Relaxed structures: TiCo2Al

In TiCo2Al, one Al atom in 8 was replaced by Cd or Sn. All runs used one cell of 32 atoms, in which the atoms and the lattice relaxed.

Cd substituting for Al in TiCo2Al (Fm-3m), 1 in 8, spin-polarized, relaxed in r2SCAN:
{"group": "Fm-3m", "cell": {"a": 11.646}, "sites": [["Al", "4a", 0, 0, 0], ["Al", "24d", 0, 0.25, 0.25], ["Cd", "4b", 0, 0, 0.5], ["Co", "32f", 0.1243, 0.1243, 0.1243], ["Co", "32f", 0.129, 0.129, 0.371], ["Ti", "8c", 0.25, 0.25, 0.25], ["Ti", "24e", 0, 0, 0.2495]]}

Cd substituting for Al in TiCo2Al (Fm-3m), 1 in 8, spin-polarized, relaxed in PBEsol:
{"group": "Fm-3m", "cell": {"a": 11.568}, "sites": [["Al", "4a", 0, 0, 0], ["Al", "24d", 0, 0.25, 0.25], ["Cd", "4b", 0, 0, 0.5], ["Co", "32f", 0.1243, 0.1243, 0.1243], ["Co", "32f", 0.129, 0.129, 0.371], ["Ti", "8c", 0.25, 0.25, 0.25], ["Ti", "24e", 0, 0, 0.2497]]}

Sn substituting for Al in TiCo2Al (Fm-3m), 1 in 8, spin-polarized, relaxed in r2SCAN:
{"group": "Fm-3m", "cell": {"a": 11.669}, "sites": [["Al", "4a", 0, 0, 0], ["Al", "24d", 0, 0.25, 0.25], ["Co", "32f", 0.1244, 0.1244, 0.1244], ["Co", "32f", 0.1281, 0.1281, 0.3719], ["Sn", "4b", 0, 0, 0.5], ["Ti", "8c", 0.25, 0.25, 0.25], ["Ti", "24e", 0, 0, 0.2473]]}

Sn substituting for Al in TiCo2Al (Fm-3m), 1 in 8, spin-polarized, relaxed in PBEsol:
{"group": "Fm-3m", "cell": {"a": 11.592}, "sites": [["Al", "4a", 0, 0, 0], ["Al", "24d", 0, 0.25, 0.25], ["Co", "32f", 0.1244, 0.1244, 0.1244], ["Co", "32f", 0.1281, 0.1281, 0.3719], ["Sn", "4b", 0, 0, 0.5], ["Ti", "8c", 0.25, 0.25, 0.25], ["Ti", "24e", 0, 0, 0.2474]]}
